Relaxed structures: BaLaSi2

In BaLaSi2, a fraction x of the Si atoms was replaced by Ge. Every composition used one cell of 8 atoms with 4 of these sites, and the atoms and the lattice relaxed.

BaLaSi2 (Cmcm), relaxed in r2SCAN:
{"group": "Cmcm", "cell": {"a": 4.66, "b": 14.864, "c": 6.756}, "sites": [["Ba", "4c", 0, 0.2229, 0.75], ["La", "4c", 0, 0.0475, 0.25], ["Si", "8f", 0, 0.4235, 0.0686]]}

BaLaSi2 (Cmcm), relaxed in PBEsol:
{"group": "Cmcm", "cell": {"a": 4.551, "b": 14.609, "c": 6.699}, "sites": [["Ba", "4c", 0, 0.2234, 0.75], ["La", "4c", 0, 0.0494, 0.25], ["Si", "8f", 0, 0.4227, 0.0675]]}

BaLaSi2 (Cmcm), relaxed in HSE06:
{"group": "Cmcm", "cell": {"a": 4.627, "b": 14.859, "c": 6.746}, "sites": [["Ba", "4c", 0, 0.222, 0.75], ["La", "4c", 0, 0.0469, 0.25], ["Si", "8f", 0, 0.4234, 0.0679]]}

Ba2La2Si3Ge (Cm), relaxed in PBEsol:
{"group": "Cm", "cell": {"a": 14.648, "b": 4.566, "c": 6.725, "beta": 90.26}, "sites": [["Ba", "2a", 0.2241, 0, 0.7459], ["Ba", "2a", 0.2767, 0.5, 0.2497], ["Ge", "2a", 0.081, 0.5, 0.9364], ["La", "2a", 0.0476, 0, 0.2518], ["La", "2a", 0.451, 0.5, 0.7508], ["Si", "2a", 0.0772, 0.5, 0.5627], ["Si", "2a", 0.4205, 0, 0.0692], ["Si", "2a", 0.4219, 0, 0.4335]]}

Ba2La2Si3Ge (Cm), relaxed in HSE06:
{"group": "Cm", "cell": {"a": 14.903, "b": 4.641, "c": 6.773, "beta": 90.26}, "sites": [["Ba", "2a", 0.2229, 0, 0.7459], ["Ba", "2a", 0.2781, 0.5, 0.2495], ["Ge", "2a", 0.0803, 0.5, 0.936], ["La", "2a", 0.0453, 0, 0.2519], ["La", "2a", 0.4533, 0.5, 0.7507], ["Si", "2a", 0.0764, 0.5, 0.563], ["Si", "2a", 0.4212, 0, 0.0699], ["Si", "2a", 0.4226, 0, 0.433]]}

BaLaSiGe (Cmc21), relaxed in PBEsol:
{"group": "Cmc2_1", "cell": {"a": 4.578, "b": 14.69, "c": 6.749}, "sites": [["Ba", "4a", 0, 0.2239, 0.7543], ["Ge", "4a", 0, 0.4182, 0.0625], ["La", "4a", 0, 0.0474, 0.2475], ["Si", "4a", 0, 0.4207, 0.4358]]}

BaLaSiGe (Cmc21), relaxed in HSE06:
{"group": "Cmc2_1", "cell": {"a": 4.652, "b": 14.951, "c": 6.802}, "sites": [["Ba", "4a", 0, 0.2227, 0.7545], ["Ge", "4a", 0, 0.4189, 0.0631], ["La", "4a", 0, 0.0453, 0.2473], ["Si", "4a", 0, 0.4215, 0.435]]}

Ba2La2SiGe3 (Cm), relaxed in PBEsol:
{"group": "Cm", "cell": {"a": 14.737, "b": 4.59, "c": 6.776, "beta": 90.27}, "sites": [["Ba", "2a", 0.2246, 0, 0.2499], ["Ba", "2a", 0.2762, 0.5, 0.7544], ["Ge", "2a", 0.0816, 0.5, 0.0576], ["Ge", "2a", 0.083, 0.5, 0.4398], ["Ge", "2a", 0.4161, 0, 0.5641], ["La", "2a", 0.0456, 0, 0.749], ["La", "2a", 0.4529, 0.5, 0.2483], ["Si", "2a", 0.42, 0, 0.9369]]}

Ba2La2SiGe3 (Cm), relaxed in HSE06:
{"group": "Cm", "cell": {"a": 15.002, "b": 4.664, "c": 6.83, "beta": 90.26}, "sites": [["Ba", "2a", 0.2234, 0, 0.2502], ["Ba", "2a", 0.2775, 0.5, 0.7542], ["Ge", "2a", 0.0808, 0.5, 0.0583], ["Ge", "2a", 0.0822, 0.5, 0.4389], ["Ge", "2a", 0.4168, 0, 0.5651], ["La", "2a", 0.0437, 0, 0.7492], ["La", "2a", 0.4548, 0.5, 0.2482], ["Si", "2a", 0.4208, 0, 0.9359]]}

BaLaGe2 (Cmcm), relaxed in HSE06:
{"group": "Cmcm", "cell": {"a": 4.675, "b": 15.058, "c": 6.859}, "sites": [["Ba", "4c", 0, 0.2232, 0.75], ["Ge", "8f", 0, 0.4171, 0.0602], ["La", "4c", 0, 0.0437, 0.25]]}
